Computed properties of Sc2HfN2 (Immm)

Sc2HfN2 was modelled from Sc2ZrN2 (Immm) by replacing Zr by Hf.

How was it computed?
We optimised the atoms and lattice with plane-wave r2SCAN in our DFT code, keeping the symmetry. For comparison we relaxed it with the hybrid HSE06 (our DFT code).

Computing times, on virtual CPUs of a shared AMD EPYC server
Method | k-points | One run
r2SCAN (our DFT code) | 13×13×13 | 78 s on 1 CPU
mBEEF (VASP) | 13×13×13 | not given
r2SCAN+rVV10 (our DFT code) | 13×13×13 | 57 s on 2 CPUs
HSE06 (our DFT code) | 11×11×11 | 37 s on 8 CPUs
HISS (our DFT code) | 11×11×11 | 38 s on 8 CPUs
One run is the wall time to compute the 5-atom cell from scratch, at fixed geometry with those k-points, plus any analysis of its bands, orbitals and charges, which differs between methods.

The plasma energy is the unscreened one, from the bands' slopes on the Fermi surface, which was sampled on a fine grid of its own, and not on the k-mesh. It is not the plasmon's energy, which is shifted by transitions between bands. Among metals that have been measured, Drude fits to optical data mostly come within 10% of such values for simple and noble metals. They are up to about 40% lower for transition metals and their compounds, and lower still for strongly correlated ones. The mean over directions is a root mean square. Spin-orbit coupling can matter with Hf: in tests on metals with 5d elements, it lowered the plasma energy by 5% typically and 17% at most. The resistivity is only the part that phonons cause in a perfect, ordered crystal, by the Boltzmann equation with harmonic phonons and no thermal expansion. In tests, half of 74 compounds measured 1.1 to 2 times r2SCAN's value, or 1.2 to 2.1 times PBEsol's, in part from their defects. A quarter measured more, carbides often several times as much, and a few about a third less than was computed. Spin-orbit coupling is left out, and can matter with Hf: in tests with Ta, W, Re, Ir and Pt, leaving it out put the resistivity 4 to 36% low. The mean over directions is the inverse of the mean conductivity, and is near a polycrystal's value. HSE06 tends to make a metal's bands too wide and its moments too large, so a GGA is often nearer to measurement.

Where are the atoms?
The crystal is orthorhombic (Immm). Its primitive cell in extended XYZ format, in Å:
5
Lattice="-3.1967 0 0 0 4.4848 0 1.5984 -2.2424 -4.8607" pbc="T T T"
N 0 2.242 -3.285
N -1.598 0 -1.576
Sc -1.598 2.242 -1.767
Sc 0 0 -3.093
Hf 0 0 0

What does the calculation predict?
Property | r2SCAN | HSE06
Formation energy (eV/atom) | −1.682 | −1.589
Volume per atom (Å³) | 13.94 | 13.87
Resistivity from phonons at 300 K (mean over directions), in μΩ cm | 28.9 | n/a
Drude plasma energy (mean over directions), in eV | 4.17 | n/a

It has no band gap in r2SCAN, and the states at the Fermi level are mainly Sc d and Hf d. It has none in HSE06 or HISS either.

What is known of its stability?
At 0 K, r2SCAN finds no imaginary vibration in a supercell of 320 atoms.